Relaxed structures: MgCrP2O7

The amount of As in MgCrP2O7 was varied, by putting it in place of one P atom in cells of 44 and 22 atoms. In each cell the atoms and the lattice relaxed.

As substituting for P in MgCrP2O7 (C2), 25% As, spin-polarized, relaxed in HSE06:
22
Lattice="2.1262 -4.1826 4.427 2.1548 4.2049 4.4342 -6.7034 -0.0228 0.0555" pbc="T T T"
O -1.935 0.143 0.862
As -2.387 1.445 1.809
O -4.031 0.948 2.05
P -5.432 1.45 2.625
O -5.089 -2.645 3.219
O -1.744 1.55 3.339
O 1.399 2.789 3.253
O -2.174 -1.388 3.413
O 0.847 0.333 3.49
Cr 2.043 -1.003 4.486
Mg -1.306 0.008 4.544
Cr -1.304 3.148 4.581
O -3.288 0.297 5.446
O -0.131 -1.294 5.455
O -3.572 2.797 5.571
O 2.529 -2.611 5.727
O -0.735 1.574 5.784
P 3.029 1.519 6.262
O 1.527 1.181 6.65
P 0.046 1.519 7.102
O -0.346 0.317 7.968
Mg -2.41 -0.014 8.888

As substituting for P in MgCrP2O7 (C2), 25% As, spin-polarized, relaxed in PBEsol:
22
Lattice="2.1204 -4.1621 4.4194 2.1354 4.1897 4.4383 -6.6714 -0.0119 0.0589" pbc="T T T"
O -1.929 0.102 0.839
As -2.354 1.435 1.806
O -4.028 0.905 2.005
P -5.404 1.451 2.625
O -5.052 -2.606 3.232
O 1.441 2.787 3.236
O -2.165 -1.353 3.421
O -1.742 1.578 3.371
O 0.826 0.321 3.502
Cr 2.004 -0.986 4.511
Mg -1.297 0.023 4.554
Cr -1.345 3.152 4.613
O -0.079 -1.269 5.432
O -3.274 0.287 5.446
O -3.533 2.813 5.565
O 2.478 -2.587 5.724
O -0.768 1.593 5.787
P -3.651 1.506 6.321
O 1.507 1.173 6.638
P 0.029 1.532 7.111
O -0.366 0.314 7.976
Mg -2.392 0.01 8.883

As substituting for P in MgCrP2O7 (C2), 25% As, spin-polarized, relaxed in r2SCAN:
22
Lattice="2.1356 -4.1708 4.4226 2.1574 4.1944 4.4345 -6.675 -0.0173 0.0326" pbc="T T T"
O -1.912 0.13 0.843
As -2.367 1.437 1.798
O -4.015 0.902 2.025
P -5.404 1.449 2.601
O -5.056 -2.624 3.199
O 1.436 2.783 3.242
O -1.736 1.564 3.336
O -2.14 -1.37 3.396
O 0.822 0.334 3.498
Cr 2.036 -0.986 4.498
Mg -1.264 0.02 4.519
Cr -1.31 3.156 4.586
O -0.1 -1.285 5.439
O -3.237 0.297 5.417
O -3.536 2.803 5.548
O 2.533 -2.595 5.721
O -0.72 1.583 5.769
P -3.631 1.497 6.293
O 1.539 1.149 6.636
P 0.063 1.522 7.088
O -0.343 0.322 7.959
Mg -2.358 0 8.853
